TiHfTaSe6 (Cm)

The starting structure is that of HfSe2 (P-3m1), with 1/3 of the Hf replaced by Ta and 1/3 of the Hf replaced by Ti in one ordered arrangement.

r2SCAN+D3(BJ): meta-GGA DFT (our DFT code), gave the structure
HSE06+D3(BJ): hybrid DFT (our DFT code), at the r2SCAN+D3(BJ) geometry
rVV10: plane-wave DFT (our DFT code), relaxed for itself

Computing times, on virtual CPUs of a shared AMD EPYC server
Method | k-points | One run
r2SCAN+D3(BJ) (our DFT code) | 9×5×9 | 2.5 min on 2 CPUs
r2SCAN+D3(BJ) (VASP) | 9×5×9 | not given
rVV10 (our DFT code) | 9×5×9 | 3 min on 1 CPU
r2SCAN+D3(BJ)+SOC (our DFT code) | 9×5×9 | 2.4 min on 6 CPUs
TASK (VASP) | 9×5×9 | not given
HSE06+D3(BJ) (our DFT code) | 9×5×9 | 1.7 min on 16 CPUs
One run is the wall time to compute the 9-atom cell from scratch, at fixed geometry with those k-points, plus any analysis of its bands, orbitals and charges, which differs between methods.

HSE06+D3(BJ) tends to make a metal's bands too wide and its moments too large, so a GGA is often nearer to measurement. The density of states is a broadened average over interpolated bands, and can be 20% or more from the value at the Fermi level itself. The k-mesh alone can make changes of about 3% in the density of states, so its trend here is hardly resolved.

The crystal is monoclinic (Cm). Its primitive cell in POSCAR format:
TiHfTaSe6
1.0
0 3.5903 0
0.0024 0 6.1694
9.3424 -1.7952 0.0038
Ti Se Hf Ta
1 6 1 1
Direct
0.6655 0.9996 0.331
0.4476 0.2553 0.8951
0.8923 0.7417 0.7846
0.7739 0.2577 0.5478
0.2178 0.7494 0.4356
0.1115 0.2514 0.2231
0.5566 0.7448 0.1131
0.3315 0.9992 0.663
0.0033 0.0009 0.0066

Method | Formation energy (eV/atom) | Volume per atom (Å³) | Density of states at E_F (states/eV per atom)
r2SCAN+D3(BJ) | −1.240 | 22.99 | 0.39
HSE06+D3(BJ) | n/a | n/a | 0.29
rVV10 | −1.015 | 23.69 | 0.45

It has no band gap in r2SCAN+D3(BJ), and the states at the Fermi level are mainly Ti d and Ta d. It has none in HSE06+D3(BJ) either.